Relaxed structures: Al2InGaO6

A uniaxial stress strained Al2InGaO6 along [0001]. Positive strain is tensile. The atoms and the rest of the lattice relaxed, so that the only stress is the imposed one.

Al2InGaO6 (P-3m1), +0.75% uniaxial strain along [0001], relaxed in LDA (VASP):
{"group": "P-3m1", "cell": {"a": 3.133, "c": 11.822}, "sites": [["Al", "2d", "1/3", "2/3", 0.7423], ["Ga", "1b", 0, 0, 0.5], ["In", "1a", 0, 0, 0], ["O", "2c", 0, 0, 0.2575], ["O", "2d", "1/3", "2/3", 0.581], ["O", "2d", "1/3", "2/3", 0.9032]]}

Al2InGaO6 (P-3m1), +1.5% uniaxial strain along [0001], relaxed in LDA (VASP):
{"group": "P-3m1", "cell": {"a": 3.127, "c": 11.91}, "sites": [["Al", "2d", "1/3", "2/3", 0.7423], ["Ga", "1b", 0, 0, 0.5], ["In", "1a", 0, 0, 0], ["O", "2c", 0, 0, 0.2575], ["O", "2d", "1/3", "2/3", 0.5812], ["O", "2d", "1/3", "2/3", 0.903]]}

Al2InGaO6 (P-3m1), +2.25% uniaxial strain along [0001], relaxed in LDA (VASP):
{"group": "P-3m1", "cell": {"a": 3.122, "c": 11.998}, "sites": [["Al", "2d", "1/3", "2/3", 0.7423], ["Ga", "1b", 0, 0, 0.5], ["In", "1a", 0, 0, 0], ["O", "2c", 0, 0, 0.2575], ["O", "2d", "1/3", "2/3", 0.5814], ["O", "2d", "1/3", "2/3", 0.9028]]}

Al2InGaO6 (P-3m1), +2.25% uniaxial strain along [0001], other dimensions held, relaxed in LDA (VASP):
{"group": "P-3m1", "cell": {"a": 3.139, "c": 11.998}, "sites": [["Al", "2d", "1/3", "2/3", 0.7424], ["Ga", "1b", 0, 0, 0.5], ["In", "1a", 0, 0, 0], ["O", "2c", 0, 0, 0.2574], ["O", "2d", "1/3", "2/3", 0.5813], ["O", "2d", "1/3", "2/3", 0.9031]]}
